Relaxed structures: LiZrRhPb

Films of LiZrRhPb with (110) faces were cut to different thicknesses. Each has the bulk's composition, and bare surfaces. The in-plane lattice was held at the bulk's, and all atoms relaxed.

LiZrRhPb (F-43m), relaxed in r2SCAN+SOC:
{"group": "F-43m", "cell": {"a": 6.517}, "sites": [["Li", "4a", 0, 0, 0], ["Pb", "4d", 0.25, 0.25, 0.75], ["Rh", "4b", 0, 0, 0.5], ["Zr", "4c", 0.25, 0.25, 0.25]]}

The (110) surface of LiZrRhPb (F-43m), 6.9 Å film, relaxed in r2SCAN:
12
Lattice="6.5242 0 0 0 4.6133 0 0 0 17.5813" pbc="T T F"
Li 2.506 2.307 5.132
Pb 1.813 0 6.344
Zr 5.013 0 6.626
Rh 0.12 2.307 6.72
Li 0.26 0 8.791
Rh 3.463 0 8.791
Zr 1.818 2.307 8.791
Pb 4.914 2.307 8.791
Rh 0.12 2.307 10.861
Zr 5.013 0 10.955
Pb 1.813 0 11.237
Li 2.506 2.307 12.45

The (110) surface of LiZrRhPb (F-43m), 6.9 Å film, relaxed in PBEsol:
12
Lattice="6.4787 0 0 0 4.5811 0 0 0 17.5813" pbc="T T F"
Li 2.648 2.291 5.284
Pb 1.76 0 6.376
Zr 4.949 0 6.628
Rh 0.088 2.291 6.716
Li 0.21 0 8.791
Rh 3.408 0 8.791
Zr 1.785 2.291 8.791
Pb 4.859 2.291 8.791
Rh 0.088 2.291 10.865
Zr 4.949 0 10.954
Pb 1.76 0 11.206
Li 2.648 2.291 12.297

The (110) surface of LiZrRhPb (F-43m), 6.9 Å film, relaxed in r2SCAN+SOC:
12
Lattice="6.5168 0 0 0 4.6081 0 0 0 17.5813" pbc="T T F"
Li 2.501 2.304 5.141
Pb 1.81 0 6.346
Zr 5.005 0 6.628
Rh 0.118 2.304 6.721
Li 0.265 0 8.791
Rh 3.458 0 8.791
Zr 1.823 2.304 8.791
Pb 4.912 2.304 8.791
Rh 0.118 2.304 10.86
Zr 5.005 0 10.953
Pb 1.81 0 11.236
Li 2.501 2.304 12.44

The (110) surface of LiZrRhPb (F-43m), 9.2 Å film, relaxed in r2SCAN:
16
Lattice="6.5242 0 0 0 4.6133 0 0 0 19.872" pbc="T T F"
Li 2.362 2.307 5.054
Pb 1.769 0 6.313
Zr 4.942 0 6.662
Rh 0.083 2.307 6.72
Zr 1.823 2.307 8.628
Li 0.177 0 8.793
Rh 3.435 0 8.77
Pb 4.981 2.307 8.859
Pb 1.719 0 11.013
Rh 0.173 2.307 11.102
Li 3.439 2.307 11.079
Zr 5.086 0 11.244
Rh 3.346 0 13.152
Zr 1.679 2.307 13.21
Pb 5.031 2.307 13.558
Li 5.624 0 14.818

The (110) surface of LiZrRhPb (F-43m), 9.2 Å film, relaxed in PBEsol:
16
Lattice="6.4787 0 0 0 4.5811 0 0 0 19.872" pbc="T T F"
Li 2.566 2.291 5.222
Pb 1.723 0 6.356
Zr 4.887 0 6.661
Rh 0.057 2.291 6.711
Zr 1.767 2.291 8.675
Li 0.139 0 8.803
Rh 3.379 0 8.782
Pb 4.918 2.291 8.854
Pb 1.679 0 11.018
Rh 0.139 2.291 11.09
Li 3.378 2.291 11.069
Zr 5.006 0 11.197
Rh 3.296 0 13.16
Zr 1.648 2.291 13.211
Pb 4.962 2.291 13.516
Li 5.806 0 14.65

The (110) surface of LiZrRhPb (F-43m), 9.2 Å film, relaxed in r2SCAN+SOC:
16
Lattice="6.5168 0 0 0 4.6081 0 0 0 19.872" pbc="T T F"
Li 2.357 2.304 5.062
Pb 1.769 0 6.316
Zr 4.933 0 6.663
Rh 0.08 2.304 6.719
Zr 1.824 2.304 8.629
Li 0.177 0 8.795
Rh 3.434 0 8.775
Pb 4.976 2.304 8.861
Pb 1.718 0 11.011
Rh 0.175 2.304 11.097
Li 3.435 2.304 11.077
Zr 5.082 0 11.243
Rh 3.339 0 13.153
Zr 1.675 2.304 13.209
Pb 5.028 2.304 13.556
Li 5.616 0 14.81

The (110) surface of LiZrRhPb (F-43m), 11.5 Å film, relaxed in r2SCAN:
20
Lattice="6.5242 0 0 0 4.6133 0 0 0 22.1626" pbc="T T F"
Li 2.395 2.307 5.058
Pb 1.748 0 6.298
Zr 4.916 0 6.645
Rh 0.053 2.307 6.692
Zr 1.763 2.307 8.64
Li 0.186 0 8.794
Rh 3.389 0 8.763
Pb 4.946 2.307 8.846
Pb 1.735 0 11.081
Zr 5.01 0 11.081
Rh 0.128 2.307 11.081
Li 3.266 2.307 11.081
Pb 4.946 2.307 13.316
Li 0.186 0 13.369
Rh 3.389 0 13.399
Zr 1.763 2.307 13.523
Zr 4.916 0 15.517
Rh 0.053 2.307 15.47
Pb 1.748 0 15.865
Li 2.395 2.307 17.105

The (110) surface of LiZrRhPb (F-43m), 11.5 Å film, relaxed in PBEsol:
20
Lattice="6.4787 0 0 0 4.5811 0 0 0 22.1626" pbc="T T F"
Li 2.545 2.291 5.219
Pb 1.7 0 6.351
Zr 4.867 0 6.662
Rh 0.034 2.291 6.704
Zr 1.734 2.291 8.673
Li 0.156 0 8.811
Rh 3.348 0 8.782
Pb 4.898 2.291 8.854
Pb 1.709 0 11.081
Zr 4.958 0 11.081
Rh 0.111 2.291 11.081
Li 3.247 2.291 11.081
Pb 4.898 2.291 13.309
Li 0.156 0 13.351
Rh 3.348 0 13.381
Zr 1.734 2.291 13.49
Zr 4.867 0 15.501
Rh 0.034 2.291 15.459
Pb 1.7 0 15.812
Li 2.545 2.291 16.944

The (110) surface of LiZrRhPb (F-43m), 11.5 Å film, relaxed in r2SCAN+SOC:
20
Lattice="6.5168 0 0 0 4.6081 0 0 0 22.1626" pbc="T T F"
Li 2.388 2.304 5.073
Pb 1.743 0 6.304
Zr 4.908 0 6.649
Rh 0.047 2.304 6.693
Zr 1.766 2.304 8.636
Li 0.188 0 8.794
Rh 3.387 0 8.767
Pb 4.943 2.304 8.852
Pb 1.734 0 11.081
Zr 5.007 0 11.081
Rh 0.134 2.304 11.081
Li 3.259 2.304 11.081
Pb 4.943 2.304 13.31
Li 0.188 0 13.368
Rh 3.387 0 13.395
Zr 1.766 2.304 13.526
Zr 4.908 0 15.514
Rh 0.047 2.304 15.469
Pb 1.743 0 15.858
Li 2.388 2.304 17.09

The (110) surface of LiZrRhPb (F-43m), 13.7 Å film, relaxed in r2SCAN:
24
Lattice="6.5242 0 0 0 4.6133 0 0 0 24.4533" pbc="T T F"
Li 2.393 2.307 5.064
Pb 1.734 0 6.295
Zr 4.904 0 6.635
Rh 0.039 2.307 6.683
Zr 1.738 2.307 8.646
Li 0.159 0 8.789
Rh 3.363 0 8.76
Pb 4.923 2.307 8.827
Pb 1.715 0 11.073
Zr 4.983 0 11.076
Rh 0.097 2.307 11.078
Li 3.309 2.307 11.074
Li 0.047 0 13.379
Rh 3.36 0 13.375
Zr 1.721 2.307 13.377
Pb 4.978 2.307 13.38
Pb 1.661 0 15.626
Rh 0.101 2.307 15.693
Li 3.421 2.307 15.665
Zr 5 0 15.808
Rh 3.301 0 17.77
Zr 1.642 2.307 17.818
Pb 4.996 2.307 18.159
Li 5.655 0 19.39

The (110) surface of LiZrRhPb (F-43m), 13.7 Å film, relaxed in PBEsol:
24
Lattice="6.4787 0 0 0 4.5811 0 0 0 24.4533" pbc="T T F"
Li 2.555 2.291 5.238
Pb 1.687 0 6.356
Zr 4.858 0 6.656
Rh 0.021 2.291 6.7
Zr 1.712 2.291 8.685
Li 0.129 0 8.814
Rh 3.327 0 8.787
Pb 4.876 2.291 8.842
Pb 1.692 0 11.081
Zr 4.935 0 11.084
Rh 0.083 2.291 11.083
Li 3.28 2.291 11.083
Li 0.041 0 13.371
Rh 3.322 0 13.37
Zr 1.696 2.291 13.369
Pb 4.932 2.291 13.372
Pb 1.637 0 15.611
Li 3.369 2.291 15.639
Rh 0.087 2.291 15.667
Zr 4.951 0 15.768
Rh 3.26 0 17.754
Zr 1.618 2.291 17.798
Pb 4.927 2.291 18.097
Li 5.794 0 19.216

The (110) surface of LiZrRhPb (F-43m), 13.7 Å film, relaxed in r2SCAN+SOC:
24
Lattice="6.5168 0 0 0 4.6081 0 0 0 24.4533" pbc="T T F"
Li 2.397 2.304 5.085
Pb 1.728 0 6.304
Zr 4.896 0 6.641
Rh 0.033 2.304 6.685
Zr 1.739 2.304 8.647
Li 0.162 0 8.794
Rh 3.358 0 8.766
Pb 4.918 2.304 8.832
Pb 1.713 0 11.077
Zr 4.978 0 11.077
Rh 0.1 2.304 11.078
Li 3.303 2.304 11.072
Li 0.045 0 13.381
Rh 3.358 0 13.375
Zr 1.72 2.304 13.376
Pb 4.972 2.304 13.376
Pb 1.66 0 15.621
Rh 0.1 2.304 15.687
Li 3.42 2.304 15.659
Zr 4.998 0 15.806
Rh 3.292 0 17.768
Zr 1.638 2.304 17.812
Pb 4.986 2.304 18.15
Li 5.656 0 19.369
